Relaxed structures: Ag2HgSiTe4

Films of Ag2HgSiTe4 with (100) faces were cut to different thicknesses. Each has the bulk's composition, and bare surfaces. Indices refer to the conventional cell of the ordered crystal (I-42m). The in-plane lattice was held at the bulk's, and all atoms relaxed.

The (100) surface of Ag2HgSiTe4 (I-42m), 6.2 Å film, relaxed in LDA (VASP):
16
Lattice="6.2273 0 0 0 12.287 0 0 0 18.9482" pbc="T T F"
Te 4.568 1.332 6.301
Te 1.659 10.955 6.301
Si 3.114 0 7.723
Ag 6.141 2.307 8.128
Ag 0.086 9.98 8.128
Hg 3.114 6.143 9.042
Te 2.095 1.624 9.497
Te 5.209 4.519 9.451
Te 1.019 7.768 9.451
Te 4.132 10.663 9.497
Hg 0 0 9.907
Ag 3.028 3.837 10.82
Ag 3.2 8.45 10.82
Si 0 6.143 11.225
Te 1.455 4.812 12.647
Te 4.773 7.475 12.647

The (100) surface of Ag2HgSiTe4 (I-42m), 9.3 Å film, relaxed in LDA (VASP):
24
Lattice="6.2273 0 0 0 12.287 0 0 0 22.0484" pbc="T T F"
Te 4.132 1.661 6.279
Te 2.095 10.626 6.279
Si 3.114 0 7.775
Ag 5.995 2.117 7.964
Ag 0.233 10.17 7.964
Hg 3.114 6.143 9.203
Te 1.787 1.491 9.441
Te 5.092 4.402 9.443
Te 1.136 7.885 9.443
Te 4.44 10.796 9.441
Hg 0 0 11.024
Ag 3.114 3.348 11.024
Si 0 6.143 11.024
Ag 3.114 8.939 11.024
Te 4.44 1.491 12.608
Te 1.136 4.402 12.606
Te 5.092 7.885 12.606
Te 1.787 10.796 12.608
Hg 3.114 6.143 12.845
Ag 0.233 2.117 14.085
Ag 5.995 10.17 14.085
Si 3.114 0 14.273
Te 2.095 1.661 15.769
Te 4.132 10.626 15.769

The (100) surface of Ag2HgSiTe4 (I-42m), 12.4 Å film, relaxed in LDA (VASP):
32
Lattice="6.2273 0 0 0 12.287 0 0 0 25.1486" pbc="T T F"
Te 4.148 1.682 6.27
Te 2.079 10.605 6.27
Si 3.114 0 7.717
Ag 5.985 2.168 7.986
Ag 0.242 10.119 7.986
Hg 3.114 6.143 9.332
Te 1.805 1.47 9.41
Te 4.422 10.817 9.41
Te 5.18 4.472 9.467
Te 1.047 7.815 9.467
Hg 0 0 10.929
Ag 3.241 3.234 10.913
Ag 2.986 9.053 10.913
Si 0 6.143 11.145
Te 1.494 4.575 12.48
Te 4.733 7.712 12.48
Te 4.608 1.569 12.668
Te 1.619 10.718 12.668
Si 3.114 0 14.003
Ag 0.127 2.91 14.236
Hg 3.114 6.143 14.219
Ag 6.1 9.377 14.236
Te 2.067 1.672 15.682
Te 4.919 4.674 15.739
Te 1.308 7.613 15.739
Te 4.161 10.615 15.682
Hg 0 0 15.817
Ag 2.871 3.975 17.162
Ag 3.356 8.312 17.162
Si 0 6.143 17.432
Te 1.034 4.462 18.879
Te 5.193 7.825 18.879

The (100) surface of Ag2HgSiTe4 (I-42m), 15.5 Å film, relaxed in LDA (VASP):
40
Lattice="6.2273 0 0 0 12.287 0 0 0 28.2487" pbc="T T F"
Te 4.067 1.724 6.293
Te 2.161 10.563 6.293
Si 3.114 0 7.756
Ag 5.975 2.125 7.948
Ag 0.252 10.162 7.948
Hg 3.114 6.143 9.322
Te 1.747 1.436 9.434
Te 5.168 4.446 9.433
Te 1.059 7.841 9.433
Te 4.481 10.851 9.434
Ag 3.204 3.226 10.87
Ag 3.023 9.061 10.87
Hg 0 0 11.092
Si 0 6.143 11.081
Te 1.481 4.596 12.452
Te 4.746 7.691 12.452
Te 4.497 1.575 12.685
Te 1.73 10.712 12.685
Si 3.114 0 14.124
Ag 0 3.043 14.124
Hg 3.114 6.143 14.124
Ag 0 9.244 14.124
Te 1.73 1.575 15.564
Te 4.497 10.712 15.564
Te 4.746 4.596 15.797
Te 1.481 7.691 15.797
Hg 0 0 17.156
Si 0 6.143 17.168
Ag 3.023 3.226 17.379
Ag 3.204 9.061 17.379
Te 4.481 1.436 18.815
Te 1.059 4.446 18.815
Te 5.168 7.841 18.815
Te 1.747 10.851 18.815
Hg 3.114 6.143 18.927
Ag 0.252 2.125 20.301
Ag 5.975 10.162 20.301
Si 3.114 0 20.493
Te 2.161 1.724 21.955
Te 4.067 10.563 21.955
